Computed properties of W2Mo2Ge3Si5 (Amm2)

This crystal was built from V2Mo2Ge3Si5 (Amm2; itself made from MoSi2 by substitution) by replacing V by W.

Method
We optimised the atoms and lattice with plane-wave r2SCAN in VASP, keeping the symmetry. For comparison we relaxed it with PBEsol (VASP) and the machine-learned potential MACE-MPA-0.

Computing times, on virtual CPUs of a shared server
Method | k-points | One run
r2SCAN (VASP) | 3×8×8 | not given
r2SCAN (GPAW) | 3×8×8 | 2 min on 8 CPUs
PBEsol (VASP) | 3×8×8 | not given
SCAN (GPAW) | 3×8×8 | 2.8 min on 6 CPUs
MACE-MPA-0 | n/a | under 1 s on 1 CPU
One run is the wall time to compute the 12-atom cell from scratch, at fixed geometry with those k-points, plus any analysis of its bands, orbitals and charges, which differs between methods.

The density of states is a broadened average over interpolated bands, and can be 20% or more from the value at the Fermi level itself.

Structure
The crystal is orthorhombic (Amm2). Its primitive cell in extended XYZ format, in Å:
12
Lattice="9.1948 0 0 0 2.3024 3.9762 0 -2.3024 3.9762" pbc="T T T"
Si 0 0 2.675
Si 2.299 0 6.672
Si 2.266 0 1.291
Si 6.896 0 6.672
Si 6.929 0 1.291
W 0 0 0.005
W 4.597 0 7.951
Ge 0 0 5.299
Ge 4.597 0 2.654
Ge 4.597 0 5.285
Mo 2.278 0 3.96
Mo 6.916 0 3.96

Properties
Formation energy (eV/atom): r2SCAN gives −0.209, PBEsol gives −0.353, MACE-MPA-0 gives −0.264
Volume per atom (Å³): r2SCAN gives 14.03, PBEsol gives 13.92, MACE-MPA-0 gives 14.21
Bulk modulus (GPa): MACE-MPA-0 gives 225
Density of states within 0.4 eV of E_F (states/eV per atom): r2SCAN gives 0.13, PBEsol gives 0.17

It has no band gap in r2SCAN, and the states at the Fermi level are mainly Mo d and W d.

Stability
At 0 K, MACE-MPA-0 finds no imaginary vibration in a supercell of 48 atoms.